Relaxed structures: TaNb3N4

The amount of O in TaNb3N4 was varied, by putting it in place of one N atom (next to 6 Nb) in cells of 32 and 8 atoms. In each cell the atoms and the lattice relaxed.

O substituting for N (next to 6 Nb) in TaNb3N4 (P-6m2), 6.25% O, relaxed in PBEsol (VASP):
{"group": "P3m1", "cell": {"a": 5.905, "c": 11.085}, "sites": [["N", "1a", 0, 0, 0.1244], ["N", "1a", 0, 0, 0.3754], ["N", "1a", 0, 0, 0.6251], ["N", "3d", 0.0001, 0.5, 0.1251], ["N", "3d", 0.5, 0, 0.8751], ["N", "3d", 0.5, 0, 0.3754], ["N", "3d", 0.5001, 0.0001, 0.6244], ["Nb", "1b", "1/3", "2/3", 0.9997], ["Nb", "1c", "2/3", "1/3", 0.2497], ["Nb", "1c", "2/3", "1/3", 0.751], ["Nb", "3d", 0.1666, 0.3331, 0.2497], ["Nb", "3d", 0.1686, 0.3373, 0.7485], ["Nb", "3d", 0.3372, 0.1686, 0.0021], ["O", "1a", 0, 0, 0.8752], ["Ta", "1b", "1/3", "2/3", 0.4996], ["Ta", "3d", 0.3331, 0.1665, 0.4996]]}

O substituting for N (next to 6 Nb) in TaNb3N4 (P-6m2), 25% O, relaxed in PBEsol (VASP):
8
Lattice="2.9515 0 0 -1.4757 2.5561 0 0 0 11.2326" pbc="T T T"
Nb 1.476 0.852 0.098
N 0 0 1.43
Nb 0 1.704 2.819
N 0 0 4.219
Ta 1.476 0.852 5.597
N 0 0 6.982
Nb 0 1.704 8.332
O 0 0 9.837
